Orthorhombic WMo3Se4Te4 from first principles

The starting structure is that of MoTe2 (P6_3/mmc), with 1/4 of the Mo replaced by W and 1/2 of the Te replaced by Se in one ordered arrangement.

The geometry is from rVV10 (420 eV cutoff) under symmetry constraints. Single-point runs followed with the hybrid HSE06.

Computing times, on virtual CPUs of a shared Intel Xeon (Granite Rapids) server
Method | k-points | One run
rVV10 | 7×7×7 | 3.7 min on 4 CPUs
HSE06 | 4×4×4 | 4.5 min on 6 CPUs
One run is the wall time to compute the 12-atom cell from scratch, at fixed geometry with those k-points, plus any analysis of its bands, orbitals and charges, which differs between methods.

The HSE06 k-mesh misses a band edge, which was reached by a step of 0.37 eV along the rVV10 bands. Spin-orbit coupling is left out of the properties listed below, though the crystal holds Te and W. In rVV10, the conduction edge lies off the points of symmetry and was only roughly located, which at times puts the electron mass 10% or more off. The geometry comes from the rVV10 functional, which tends to make lattice constants too large, by up to about 3%.

Band gap (eV): rVV10 gives 0.70, HSE06 gives 1.16
Formation energy (eV/atom): rVV10 gives −0.337
Volume per atom (Å³): rVV10 gives 24.03
Harmonic-mean electron mass (m_e): rVV10 gives 0.562
Harmonic-mean hole mass (m_e): rVV10 gives 1.40

In rVV10 the gap is indirect.

{"space_group": "Imm2 (No. 44)", "abc_angstrom": [3.474, 27.674, 6], "angles": [90, 90, 90], "sites": [["Se", "4d", 0, 0.3086, 0.6854], ["Se", "4d", 0, 0.4397, 0.312], ["Mo", "4d", 0, 0.2497, 0.3536], ["Mo", "2b", 0.5, 0, 0.1382], ["Te", "4d", 0, 0.0671, 0.3133], ["Te", "4d", 0, 0.1814, 0.6889], ["W", "2a", 0, 0, 0.6553]]}